Relaxed structures: MgIn3

In MgIn3, one In atom in 27 (site 1 of 2) was replaced by Zn, Ga or Cd. All runs used one cell of 36 atoms, in which the atoms and the lattice relaxed.

Zn substituting for In (site 1 of 2) in MgIn3 (I4/mmm), 1 in 27, relaxed in PBE:
{"group": "I4/mmm", "cell": {"a": 13.736, "c": 9.58}, "sites": [["In", "4d", 0, 0.5, 0.25], ["In", "8h", 0.1666, 0.1666, 0], ["In", "8j", 0, 0.335, 0.5], ["In", "16k", 0.1671, 0.3329, 0.25], ["In", "16n", 0, 0.1638, 0.2559], ["Mg", "2a", 0, 0, 0], ["Mg", "8h", 0.1617, 0.1617, 0.5], ["Mg", "8i", 0, 0.3302, 0], ["Zn", "2b", 0, 0, 0.5]]}

Ga substituting for In (site 1 of 2) in MgIn3 (I4/mmm), 1 in 27, relaxed in PBE:
{"group": "I4/mmm", "cell": {"a": 13.691, "c": 9.67}, "sites": [["Ga", "2b", 0, 0, 0.5], ["In", "4d", 0, 0.5, 0.25], ["In", "8h", 0.1672, 0.1672, 0], ["In", "8j", 0, 0.3342, 0.5], ["In", "16k", 0.1669, 0.3331, 0.25], ["In", "16n", 0, 0.1647, 0.2529], ["Mg", "2a", 0, 0, 0], ["Mg", "8h", 0.1623, 0.1623, 0.5], ["Mg", "8i", 0, 0.3313, 0]]}

Cd substituting for In (site 1 of 2) in MgIn3 (I4/mmm), 1 in 27, relaxed in PBE:
{"group": "I4/mmm", "cell": {"a": 13.786, "c": 9.592}, "sites": [["Cd", "2b", 0, 0, 0.5], ["In", "4d", 0, 0.5, 0.25], ["In", "8h", 0.1661, 0.1661, 0], ["In", "8j", 0, 0.3344, 0.5], ["In", "16k", 0.1669, 0.3331, 0.25], ["In", "16n", 0, 0.1655, 0.2534], ["Mg", "2a", 0, 0, 0], ["Mg", "8h", 0.1655, 0.1655, 0.5], ["Mg", "8i", 0, 0.3317, 0]]}
